Relaxed structures: GdNiSi

Films of GdNiSi with (100) faces were cut to different thicknesses. Each has the bulk's composition, and bare surfaces. Indices refer to the conventional cell of the ordered crystal (P4/nmm). The in-plane lattice was held at the bulk's, and all atoms relaxed.

The (100) surface of GdNiSi (P4/nmm), 4.0 Å film, spin-polarized, relaxed in PBEsol (VASP):
6
Lattice="4.022 0 0 0 6.4784 0 0 0 15.0115" pbc="T T F"
Gd 0 2.036 6.46
Si 0 5.205 6.57
Ni 2.011 6.293 6.699
Ni 0 0.185 8.312
Si 2.011 1.274 8.441
Gd 2.011 4.443 8.551

The (100) surface of GdNiSi (P4/nmm), 6.0 Å film, spin-polarized, relaxed in PBEsol (VASP):
9
Lattice="4.022 0 0 0 6.4784 0 0 0 17.0231" pbc="T T F"
Gd 0 1.98 6.418
Si 0 5.326 6.521
Ni 2.011 6.412 6.733
Ni 0 0.103 8.512
Si 2.011 1.365 8.512
Gd 2.011 4.353 8.512
Ni 2.011 6.412 10.29
Si 0 5.326 10.502
Gd 0 1.98 10.605

The (100) surface of GdNiSi (P4/nmm), 8.0 Å film, spin-polarized, relaxed in PBEsol (VASP):
12
Lattice="4.022 0 0 0 6.4784 0 0 0 19.0346" pbc="T T F"
Gd 0 1.957 6.464
Si 0 5.345 6.498
Ni 2.011 6.417 6.736
Gd 2.011 4.34 8.442
Ni 0 0.048 8.525
Si 2.011 1.291 8.558
Si 0 5.187 10.477
Ni 2.011 6.43 10.51
Gd 0 2.138 10.593
Ni 0 0.061 12.299
Si 2.011 1.133 12.537
Gd 2.011 4.521 12.57

The (100) surface of GdNiSi (P4/nmm), 10.1 Å film, spin-polarized, relaxed in PBEsol (VASP):
15
Lattice="4.022 0 0 0 6.4784 0 0 0 21.0461" pbc="T T F"
Gd 0 1.957 6.453
Si 0 5.337 6.5
Ni 2.011 6.402 6.712
Ni 0 0.051 8.523
Si 2.011 1.28 8.527
Gd 2.011 4.378 8.485
Ni 2.011 0.011 10.523
Gd 0 2.13 10.523
Si 0 5.261 10.523
Ni 0 0.051 12.523
Si 2.011 1.28 12.519
Gd 2.011 4.378 12.561
Ni 2.011 6.402 14.335
Si 0 5.337 14.546
Gd 0 1.957 14.593
